Relaxed structures: FeTi2Si2

In FeTi2Si2, every Ti atom was replaced by Sc, Mn or Hf. Each began in the structure of FeTi2Si2, and the atoms and the lattice relaxed within its symmetry.

FeSc2Si2 (Immm), relaxed in PBEsol:
{"group": "Immm", "cell": {"a": 3.84, "b": 4.953, "c": 8.208}, "sites": [["Fe", "2b", 0, 0.5, 0.5], ["Sc", "4i", 0, 0, 0.2995], ["Si", "4g", 0, 0.254, 0]]}

FeSc2Si2 (Immm), relaxed in HSE06:
{"group": "Immm", "cell": {"a": 3.863, "b": 4.937, "c": 8.272}, "sites": [["Fe", "2b", 0, 0.5, 0.5], ["Sc", "4i", 0, 0, 0.3003], ["Si", "4g", 0, 0.2549, 0]]}

FeMn2Si2 (Immm), spin-polarized, unstable to distortion according to a learned potential, relaxed in PBEsol:
{"group": "Immm", "cell": {"a": 3.609, "b": 4.957, "c": 6.634}, "sites": [["Fe", "2b", 0, 0.5, 0.5], ["Mn", "4i", 0, 0, 0.3023], ["Si", "4g", 0, 0.2677, 0]]}

FeMn2Si2 (Immm), spin-polarized, unstable to distortion according to a learned potential, relaxed in HSE06 (doubtful: it relaxed to a cell whose proportions differ from the given one's by over 8%):
{"group": "Immm", "cell": {"a": 3.969, "b": 4.855, "c": 7.272}, "sites": [["Fe", "2b", 0, 0.5, 0.5], ["Mn", "4i", 0, 0, 0.309], ["Si", "4g", 0, 0.2577, 0]]}

FeHf2Si2 (Immm), relaxed in PBEsol:
{"group": "Immm", "cell": {"a": 3.684, "b": 5.099, "c": 8.059}, "sites": [["Fe", "2b", 0, 0.5, 0.5], ["Hf", "4i", 0, 0, 0.2938], ["Si", "4g", 0, 0.2613, 0]]}

FeHf2Si2 (Immm), relaxed in HSE06:
{"group": "Immm", "cell": {"a": 3.685, "b": 5.105, "c": 8.131}, "sites": [["Fe", "2b", 0, 0.5, 0.5], ["Hf", "4i", 0, 0, 0.2939], ["Si", "4g", 0, 0.2597, 0]]}

FeMn2Si2 (Immm), held on the lattice of FeTi2Si2, spin-polarized, relaxed in r2SCAN:
{"group": "Immm", "cell": {"a": 3.631, "b": 4.954, "c": 7.616}, "sites": [["Fe", "2b", 0, 0.5, 0.5], ["Mn", "4i", 0, 0, 0.2933], ["Si", "4g", 0, 0.2653, 0]]}

FeMn2Si2 (Immm), held on the lattice of FeTi2Si2, spin-polarized, relaxed in PBEsol:
{"group": "Immm", "cell": {"a": 3.615, "b": 4.952, "c": 7.56}, "sites": [["Fe", "2b", 0, 0.5, 0.5], ["Mn", "4i", 0, 0, 0.2986], ["Si", "4g", 0, 0.2642, 0]]}

FeMn2Si2 (Immm), held on the lattice of FeTi2Si2, spin-polarized, relaxed in HSE06:
{"group": "Immm", "cell": {"a": 3.588, "b": 4.962, "c": 7.588}, "sites": [["Fe", "2b", 0, 0.5, 0.5], ["Mn", "4i", 0, 0, 0.291], ["Si", "4g", 0, 0.2693, 0]]}
